Relaxed structures: Mn2FeSSe2

One point defect at a time was put into Mn2FeSSe2: Mn-on-S antisite; Se vacancy (next to 3 Fe and 3 Mn). The perfect cell has 24 atoms. Its lattice was held, and the atoms relaxed.

A neutral Mn-on-S antisite in Mn2FeSSe2 (P3m1), 24-atom cell, spin-polarized, relaxed in PBEsol (VASP):
{"group": "P3m1", "cell": {"a": 7.141, "c": 8.559}, "sites": [["Fe", "1b", "1/3", "2/3", 0.6468], ["Fe", "3d", 0.4047, 0.2023, 0.6005], ["Mn", "1a", 0, 0, 0.6497], ["Mn", "1a", 0, 0, 0.9881], ["Mn", "1c", "2/3", "1/3", 0.3593], ["Mn", "3d", 0.0083, 0.5041, 0.9914], ["Mn", "3d", 0.13, 0.26, 0.3949], ["S", "3d", 0.0393, 0.5197, 0.495], ["Se", "1b", "1/3", "2/3", 0.1547], ["Se", "1c", "2/3", "1/3", 0.8288], ["Se", "3d", 0.1668, 0.3337, 0.8041], ["Se", "3d", 0.3288, 0.1644, 0.1716]]}

A neutral Se vacancy (next to 3 Fe and 3 Mn) in Mn2FeSSe2 (P3m1), 24-atom cell, spin-polarized, relaxed in PBEsol (VASP):
{"group": "P3m1", "cell": {"a": 7.141, "c": 8.559}, "sites": [["Fe", "1c", "2/3", "1/3", 0.617], ["Fe", "3d", 0.1906, 0.3811, 0.6061], ["Mn", "1a", 0, 0, 0.3725], ["Mn", "1b", "1/3", "2/3", 0.013], ["Mn", "3d", 0.317, 0.1585, 0.9849], ["Mn", "3d", 0.521, 0.042, 0.3887], ["S", "1b", "1/3", "2/3", 0.4624], ["S", "3d", 0.3113, 0.1557, 0.5451], ["Se", "1c", "2/3", "1/3", 0.1737], ["Se", "3d", 0.0125, 0.5062, 0.8217], ["Se", "3d", 0.1602, 0.3204, 0.1678]]}
